Relaxed structures: MnSnSe4

One point defect at a time was put into a sheet of MnSnSe4: Se vacancy (next to 1 Mn and 2 Sn); Se-on-Sn antisite. The perfect cell has 36 atoms. Its lattice was held, and the atoms relaxed.

A sheet of MnSnSe4, spin-polarized, relaxed in PBEsol:
36
Lattice="-6.4563 10.7195 0 -6.4563 -10.7195 0 0 0 16.0555" pbc="T T F"
Se -8.364 -7.146 6.501
Se -8.364 -3.573 6.501
Se -8.364 0 6.501
Se -1.908 0 6.501
Se -8.364 3.573 6.501
Se -8.364 7.146 6.501
Se -5.513 -8.933 6.602
Se -5.513 -5.36 6.602
Se -5.513 -1.787 6.602
Se -5.513 1.787 6.602
Se -5.513 5.36 6.602
Se -5.513 8.933 6.602
Mn -6.456 -7.146 8.028
Sn -3.228 -5.36 8.028
Mn -6.456 -3.573 8.028
Sn -9.684 -1.787 8.028
Sn -3.228 -1.787 8.028
Mn -6.456 0 8.028
Mn 0 0 8.028
Sn -9.684 1.787 8.028
Sn -3.228 1.787 8.028
Mn -6.456 3.573 8.028
Sn -3.228 5.36 8.028
Mn -6.456 7.146 8.028
Se -7.399 -8.933 9.453
Se -7.399 -5.36 9.453
Se -7.399 -1.787 9.453
Se -7.399 1.787 9.453
Se -7.399 5.36 9.453
Se -7.399 8.933 9.453
Se -4.548 -7.146 9.555
Se -4.548 -3.573 9.555
Se -11.005 0 9.555
Se -4.548 0 9.555
Se -4.548 3.573 9.555
Se -4.548 7.146 9.555

A sheet of MnSnSe4, spin-polarized, relaxed in r2SCAN:
36
Lattice="-6.4426 11.1401 0 -6.4426 -11.1401 0 0 0 16.0555" pbc="T T F"
Se -8.46 -7.427 6.511
Se -8.46 -3.713 6.511
Se -8.46 0 6.511
Se -2.018 0 6.511
Se -8.46 3.713 6.511
Se -8.46 7.427 6.511
Se -5.506 -9.283 6.594
Se -5.506 -5.57 6.594
Se -5.506 -1.857 6.594
Se -5.506 1.857 6.594
Se -5.506 5.57 6.594
Se -5.506 9.283 6.594
Mn -6.443 -7.427 8.028
Sn -3.221 -5.57 8.028
Mn -6.443 -3.713 8.028
Sn -9.664 -1.857 8.028
Sn -3.221 -1.857 8.028
Mn -6.443 0 8.028
Mn 0 0 8.028
Sn -9.664 1.857 8.028
Sn -3.221 1.857 8.028
Mn -6.443 3.713 8.028
Sn -3.221 5.57 8.028
Mn -6.443 7.427 8.028
Se -7.379 -9.283 9.461
Se -4.425 -7.427 9.545
Se -7.379 -5.57 9.461
Se -4.425 -3.713 9.545
Se -7.379 -1.857 9.461
Se -10.868 0 9.545
Se -4.425 0 9.545
Se -7.379 1.857 9.461
Se -4.425 3.713 9.545
Se -7.379 5.57 9.461
Se -4.425 7.427 9.545
Se -7.379 9.283 9.461

A neutral Se vacancy (next to 1 Mn and 2 Sn) in a sheet of MnSnSe4, 36-atom cell, spin-polarized, relaxed in PBEsol:
35
Lattice="-6.4563 10.7195 0 -6.4563 -10.7195 0 0 0 16.0555" pbc="T T F"
Se -2.079 0 6.373
Se -8.375 -3.649 6.484
Se -8.337 0 6.499
Se -8.375 3.649 6.484
Se -5.51 -8.963 6.636
Se -8.377 -7.129 6.553
Se -5.536 -1.809 6.594
Se -5.536 1.809 6.594
Se -8.377 7.129 6.553
Se -5.51 8.963 6.636
Se -5.487 -5.365 6.659
Se -5.487 5.365 6.659
Mn -0.218 0 7.83
Sn -9.597 -1.873 7.916
Sn -9.597 1.873 7.916
Mn -6.44 -7.164 8.045
Sn -3.256 -1.803 8.017
Mn -6.435 0 7.999
Sn -3.256 1.803 8.017
Mn -6.44 7.164 8.045
Sn -3.226 -5.35 8.128
Mn -6.46 -3.579 8.05
Mn -6.46 3.579 8.05
Sn -3.226 5.35 8.128
Se -7.354 -9.015 9.403
Se -7.389 -1.748 9.447
Se -7.389 1.748 9.447
Se -7.354 9.015 9.403
Se -7.367 -5.382 9.487
Se -4.519 0 9.529
Se -7.367 5.382 9.487
Se -4.536 -7.262 9.568
Se -4.562 -3.562 9.602
Se -4.562 3.562 9.602
Se -4.536 7.262 9.568

A neutral Se vacancy (next to 1 Mn and 2 Sn) in a sheet of MnSnSe4, 36-atom cell, spin-polarized, relaxed in r2SCAN:
35
Lattice="-6.4426 11.1401 0 -6.4426 -11.1401 0 0 0 16.0555" pbc="T T F"
Se -8.392 -3.832 6.438
Se -2.24 0 6.356
Se -8.392 3.832 6.438
Se -8.419 -7.45 6.542
Se -8.473 0 6.537
Se -8.419 7.45 6.542
Se -5.463 -5.584 6.645
Se -5.526 -1.882 6.607
Se -5.526 1.882 6.607
Se -5.463 5.584 6.645
Se -5.466 -9.325 6.65
Se -5.466 9.325 6.65
Sn -9.561 -2.04 7.854
Mn -0.184 0 7.917
Sn -9.561 2.04 7.854
Mn -6.435 -3.733 8.045
Sn -3.223 -1.827 8.009
Mn -6.431 0 8.026
Sn -3.223 1.827 8.009
Mn -6.435 3.733 8.045
Mn -6.431 -7.447 8.068
Sn -3.203 -5.517 8.092
Sn -3.203 5.517 8.092
Mn -6.431 7.447 8.068
Se -7.426 -1.846 9.449
Se -7.426 1.846 9.449
Se -7.371 -9.329 9.474
Se -7.365 -5.583 9.501
Se -7.365 5.583 9.501
Se -7.371 9.329 9.474
Se -4.415 -7.504 9.561
Se -4.453 -3.683 9.576
Se -4.464 0 9.558
Se -4.453 3.683 9.576
Se -4.415 7.504 9.561

A neutral Se-on-Sn antisite in a sheet of MnSnSe4, 36-atom cell, spin-polarized, relaxed in PBEsol:
36
Lattice="-6.4563 10.7195 0 -6.4563 -10.7195 0 0 0 16.0555" pbc="T T F"
Se -8.356 -7.156 6.499
Se -8.372 -3.555 6.507
Se -1.9 0.01 6.499
Se -8.391 0.072 6.534
Se -8.391 3.501 6.534
Se -8.372 7.128 6.507
Se -5.473 -8.933 6.64
Se -5.521 -5.357 6.6
Se -5.531 -1.779 6.6
Se -5.511 1.787 6.598
Se -5.531 5.352 6.6
Se -5.521 8.93 6.6
Mn -6.454 -10.718 8.028
Mn -6.454 -7.148 8.028
Sn -9.684 -5.351 8.028
Mn -6.456 -3.573 8.028
Sn -9.684 -1.757 8.028
Sn -3.228 -1.795 8.028
Mn -6.458 0.002 8.027
Se -9.684 1.787 8.028
Sn -3.228 1.787 8.028
Mn -6.458 3.572 8.027
Sn -9.684 5.33 8.028
Mn -6.456 7.146 8.028
Se -7.439 1.787 9.415
Se -7.402 -8.933 9.458
Se -4.521 -7.218 9.521
Se -7.381 -5.368 9.456
Se -4.54 -3.592 9.549
Se -7.391 -1.789 9.456
Se -10.977 0.072 9.521
Se -7.391 5.362 9.456
Se -4.54 7.165 9.549
Se -7.381 8.941 9.456
Se -4.556 0.01 9.557
Se -4.556 3.563 9.557

A neutral Se-on-Sn antisite in a sheet of MnSnSe4, 36-atom cell, spin-polarized, relaxed in r2SCAN:
36
Lattice="-6.4426 11.1401 0 -6.4426 -11.1401 0 0 0 16.0555" pbc="T T F"
Se -8.442 -7.431 6.516
Se -8.465 -3.692 6.515
Se -1.999 0.004 6.516
Se -8.462 0.05 6.524
Se -8.462 3.663 6.524
Se -8.465 7.405 6.515
Se -5.472 -9.283 6.632
Se -5.513 -5.577 6.6
Se -5.511 -1.85 6.592
Se -5.493 1.857 6.582
Se -5.511 5.564 6.592
Se -5.513 9.29 6.6
Mn -6.439 -11.133 8.04
Mn -6.439 -7.434 8.04
Sn -9.664 -5.564 8.028
Mn -6.443 -3.713 8.028
Sn -3.221 -1.863 8.028
Sn -9.664 -1.822 8.028
Mn -6.446 0.007 8.016
Se -9.664 1.857 8.028
Sn -3.221 1.857 8.028
Mn -6.446 3.707 8.016
Sn -9.664 5.535 8.028
Mn -6.443 7.427 8.028
Se -7.413 1.857 9.423
Se -7.392 -9.283 9.474
Se -4.423 -7.477 9.532
Se -7.374 -5.576 9.464
Se -4.421 -3.735 9.541
Se -7.372 -1.85 9.455
Se -4.443 0.004 9.539
Se -10.866 0.05 9.532
Se -4.443 3.709 9.539
Se -7.372 5.563 9.455
Se -4.421 7.449 9.541
Se -7.374 9.29 9.464
